Relaxed structures: LiRhPtBi

In LiRhPtBi, every Li atom was replaced by Na, Ag or Cd. Each began in the structure of LiRhPtBi, and the atoms and the lattice relaxed within its symmetry.

AgRhPtBi (F-43m), held on the lattice of LiRhPtBi, relaxed in PBEsol (Quantum ESPRESSO):
{"group": "F-43m", "cell": {"a": 6.391}, "sites": [["Ag", "4b", 0, 0, 0.5], ["Bi", "4a", 0, 0, 0], ["Pt", "4c", 0.25, 0.25, 0.25], ["Rh", "4d", 0.25, 0.25, 0.75]]}
